Crystal record: La3Ag3Sb4 (I-43d)

This crystal was derived from La3Au3Sb4 (I-43d) by replacing Au by Ag.

How was it computed?
We optimised the atoms and lattice with plane-wave r2SCAN in VASP, keeping the symmetry. We then ran G0W0@HSE06 (VASP) on the result. For comparison we relaxed it with PBEsol (VASP).

Computing times, on virtual CPUs of a shared Intel Xeon server
Method | k-points | One run
r2SCAN (VASP) | 5×5×5 | 5.5 min on 16 CPUs
PBEsol (VASP) | 5×5×5 | 6.8 min on 8 CPUs
LMBJ (VASP) | 5×5×5 | 19 min on 4 CPUs
ωB97X (VASP) | 2×2×2 | 15 min on 16 CPUs
HSE06 (VASP) | 3×3×3 | 41 min on 16 CPUs
G0W0@HSE06 (VASP) | 1×1×1 | 26 min on 16 CPUs
evGW@r2SCAN (VASP) | 1×1×1 | 20 min on 16 CPUs
One run is the wall time to compute the 20-atom cell from scratch, at fixed geometry with those k-points, plus any analysis of its bands, orbitals and charges, which differs between methods. Semilocal runs correct the energies, forces and stresses of ωB97X (VASP) for a coarse k-mesh, and a single run's time leaves them out.

The G0W0@HSE06 gap is rough, as its basis and k-mesh aren't fully converged. Spin-orbit coupling is left out of the properties listed below, though the crystal holds Sb.

What does the calculation predict?
Property | r2SCAN | G0W0@HSE06 | PBEsol
Band gap (eV) | 0.68 | 0.98 | 0.48
Formation energy (eV/atom) | −0.910 | n/a | −0.818
Volume per atom (Å³) | 26.75 | n/a | 25.56
Harmonic-mean electron mass (m_e) | 0.296 | n/a | 0.276
Harmonic-mean hole mass (m_e) | 0.54 | n/a | 0.50

In r2SCAN the gap is indirect. evGW@r2SCAN tends to overestimate gaps. The self-consistent evGW@r2SCAN in the program VASP gives a band gap of 0.96 eV. ωB97X typically makes a semiconductor's gap 4.2 eV too wide. The hybrid ωB97X in the program VASP disagrees on the band gap, giving 4.29 eV.

What is known of its stability?
At 0 K, the machine-learned potential PET-OMat-S finds no imaginary vibration at the zone centre.

Where are the atoms?
data_La3Ag3Sb4
_symmetry_space_group_name_H-M 'I-43d'
_symmetry_Int_Tables_number 220
_cell_length_a 10.228
_cell_length_b 10.228
_cell_length_c 10.228
_cell_angle_alpha 90
_cell_angle_beta 90
_cell_angle_gamma 90
loop_
_atom_site_label
_atom_site_fract_x
_atom_site_fract_y
_atom_site_fract_z
Sb1 0.1683 0.1683 0.1683
La1 0 0.25 0.875
Ag1 0 0.25 0.375